Trigonal EuSnNAs from first principles

The starting structure is that of GaN (P6_3mc), with Ga replaced by equal parts of Eu and Sn and half of the N replaced by As in one ordered arrangement.

Method
We optimised the atoms and lattice with plane-wave PBE in VASP, keeping the symmetry. We then ran r2SCAN (VASP) on the result. For comparison we relaxed it with the machine-learned potential SevenNet-0.

Computing times, on virtual CPUs of a shared server
Method | k-points | One run
PBE (VASP) | 11×11×5 | 3 min on 6 CPUs
r2SCAN (VASP) | 11×11×5 | 18 min on 2 CPUs
SevenNet-0 | n/a | under 1 s on 1 CPU
One run is the wall time to compute the 4-atom cell from scratch, at fixed geometry with those k-points, plus any analysis of its bands, orbitals and charges, which differs between methods.

A machine-learned potential finds that this structure, once disturbed, distorts and gains at least 330 meV per atom. The density of states is a broadened average over interpolated bands, and can be 20% or more from the value at the Fermi level itself. The orbitals' densities at the program's own Fermi level add up to more than the PBE density of states. Two such values in three are over 10% too low, and some by half. PBE: Without U the 4f levels lie too near the Fermi level. r2SCAN: Without U the 4f levels lie too near the Fermi level. The Fermi velocity is from interpolated bands, which at times puts it 10 to 20% too low. The spins were started parallel, and another order may lie lower.

Structure
data_EuSnNAs
_symmetry_space_group_name_H-M 'P3m1'
_symmetry_Int_Tables_number 156
_cell_length_a 3.691
_cell_length_b 3.691
_cell_length_c 7.749
_cell_angle_alpha 90
_cell_angle_beta 90
_cell_angle_gamma 120
loop_
_atom_site_label
_atom_site_fract_x
_atom_site_fract_y
_atom_site_fract_z
N1 0.3333 0.6667 0.8906
As1 0 0 0.3098
Sn1 0 0 0.97
Eu1 0.3333 0.6667 0.5796

Stability
At 0 K, SevenNet-0 finds it unstable, with imaginary vibration in a supercell of 16 atoms (down to 56i cm⁻¹).

Properties
Property | PBE | SevenNet-0 | r2SCAN
Formation energy (eV/atom) | −0.001 | −0.070 | n/a
Spin moment per atom (μB) | 1.76 | n/a | 1.78
Volume per atom (Å³) | 22.86 | 23.38 | n/a
Bulk modulus (GPa) | n/a | 52 | n/a
Density of states at E_F (states/eV per atom) | 0.75 | n/a | 0.67
Mean Fermi velocity (10⁵ m/s) | 2.2 | n/a | 2.7

It has no band gap in PBE, and the states at the Fermi level are mainly Eu f and As p.